Monoclinic PbCdTeSO6 from first principles

This crystal was modelled from PbCdSe2O6 (Pm; itself made from PbSO3 by substitution) by replacing Se by S, then replacing 50% of the S by Te in an ordered pattern.

Method
The geometry is from PBEsol (VASP, 520 eV cutoff) under symmetry constraints. Single-point runs followed with the hybrid PBE0@PBE (GPAW) and r2SCAN (VASP).

Computing times, on virtual CPUs of a shared server
Method | k-points | One run
PBEsol (VASP) | 6×5×5 | not given
r2SCAN (VASP) | 6×5×5 | not given
PBE0@PBE (GPAW) | 4×3×3 | 3.8 min on 4 CPUs
One run is the wall time to compute the 10-atom cell from scratch, at fixed geometry with those k-points, plus any analysis of its bands, orbitals and charges, which differs between methods.

An atom moved by 1.2 Å as the cell relaxed, so its bonds may not be those that it was built with. The cell's proportions changed by 60% as it relaxed. A machine-learned potential finds that this structure, once disturbed, distorts and gains at least 27 meV per atom. Spin-orbit coupling is left out of the properties listed below, though the crystal holds Pb and Te. The formation energy's elemental references include the S8 molecule.

Structure
The crystal is monoclinic, Pm (No. 6), with a = 3.999 Å, b = 5.529 Å, c = 6.809 Å, β = 92.7°. Its sites are O 2c (0.685, 0.216, 0.335), 2c (0.208, 0.242, 0.676), 1a (0.561, 0, 0.021), 1b (0.726, 1/2, 0.824); Te 1b (0.241, 1/2, 0.866); S 1a (0.793, 0, 0.204); Cd 1a (0.706, 0, 0.685); Pb 1b (0.186, 1/2, 0.380).

Properties
Method | Band gap (eV) | Formation energy (eV/atom) | Volume per atom (Å³) | Harmonic-mean electron mass (m_e)
PBEsol | 2.17 | −1.199 | 15.04 | 1.028
PBE0@PBE | 4.06 | n/a | n/a | n/a
r2SCAN | 2.70 | n/a | n/a | 1.082

In PBEsol the gap is indirect; the valence edge is mainly O p. The machine-learned potential MACE-MPA-0 has no result, as it relaxes the crystal to another structure.